Crystal record: Nb4Te3 (R-3m)

This crystal was derived from Bi4Te3 (R-3m) by replacing Bi by Nb.

Structure relaxed by PBEsol in the program VASP. Also run on that structure: LAK (VASP). Relaxed separately: the machine-learned potential PET-OMat-S.

Computing times, on virtual CPUs of a shared server
Method | k-points | One run
PBEsol (VASP) | 10×10×10 | 4.7 min on 2 CPUs
LAK (VASP) | 10×10×10 | 10 min on 4 CPUs
PET-OMat-S | n/a | under 1 s on 1 CPU
One run is the wall time to compute the 7-atom cell from scratch, at fixed geometry with those k-points, plus any analysis of its bands, orbitals and charges, which differs between methods.

The cell's proportions changed by 40% as it relaxed. A machine-learned potential finds that this structure, once disturbed, distorts and gains at least 87 meV per atom. The density of states is a broadened average over interpolated bands, and can be 20% or more from the value at the Fermi level itself.

Trigonal, R-3m (No. 166, hexagonal axes), with a = 3.362 Å, c = 43.920 Å
Te 3a (0, 0, 0), 6c (0, 0, 0.4278)
Nb 6c (0, 0, 0.2851), 6c (0, 0, 0.1454)

At 0 K, PET-OMat-S finds it unstable, with imaginary vibration at the zone centre (down to 42i cm⁻¹). In PBEsol it is unstable against its elements.

Method | Formation energy (eV/atom) | Volume per atom (Å³) | Density of states at E_F (states/eV per atom)
PBEsol | 0.056 | 20.47 | 1.09
PET-OMat-S | 0.081 | 21.24 | n/a
LAK | n/a | n/a | 0.98

It has no band gap in PBEsol, and the states at the Fermi level are mainly Nb d.